Li4CaPbTa4O14 (Cmmm)

Li4CaPbTa4O14 was modelled from Li2SrTa2O7 (I4/mmm) by replacing Sr by Pb, then replacing 50% of the Pb by Ca in an ordered pattern.

The geometry is from PBEsol (VASP, 520 eV cutoff) under symmetry constraints. Single-point runs followed with the hybrid HSE06 (VASP). Values from the machine-learned potential MACE-MPA-0 follow a separate relaxation.

Computing times, on virtual CPUs of a shared server
Method | k-points | One run
PBEsol (VASP) | 4×4×4 | 4.8 min on 2 CPUs
HSE06 (VASP) | 2×2×2 | 5 min on 12 CPUs
MACE-MPA-0 | n/a | under 1 s on 1 CPU
One run is the wall time to compute the 24-atom cell from scratch, at fixed geometry with those k-points, plus any analysis of its bands, orbitals and charges, which differs between methods.

A machine-learned potential finds that this structure, once disturbed, distorts and gains at least 10 meV per atom. Spin-orbit coupling is left out of the properties listed below, though the crystal holds Pb.

Method | Band gap (eV) | Formation energy (eV/atom) | Volume per atom (Å³) | Harmonic-mean electron mass (m_e)
PBEsol | 2.09 | −2.684 | 11.76 | 0.426
HSE06 | 3.45 | n/a | n/a | n/a
MACE-MPA-0 | n/a | −2.765 | 12.31 | n/a

In PBEsol the gap is indirect; the valence edge is mainly O p; the conduction edge is mainly Ta d.

At 0 K, MACE-MPA-0 finds it unstable, with imaginary vibration at the zone centre (down to 121i cm⁻¹).

data_Li4CaPbTa4O14
_symmetry_space_group_name_H-M 'Cmmm'
_symmetry_Int_Tables_number 65
_cell_length_a 5.578
_cell_length_b 18.151
_cell_length_c 5.577
_cell_angle_alpha 90
_cell_angle_beta 90
_cell_angle_gamma 90
loop_
_atom_site_label
_atom_site_fract_x
_atom_site_fract_y
_atom_site_fract_z
Li1 0.25 0.25 0.2494
O1 0 0 0.5
O2 0 0.5 0
O3 0.247 0.104 0.247
O4 0 0.2183 0.5
O5 0 0.2818 0
Ca1 0 0 0
Pb1 0 0.5 0.5
Ta1 0 0.3855 0
Ta2 0 0.1145 0.5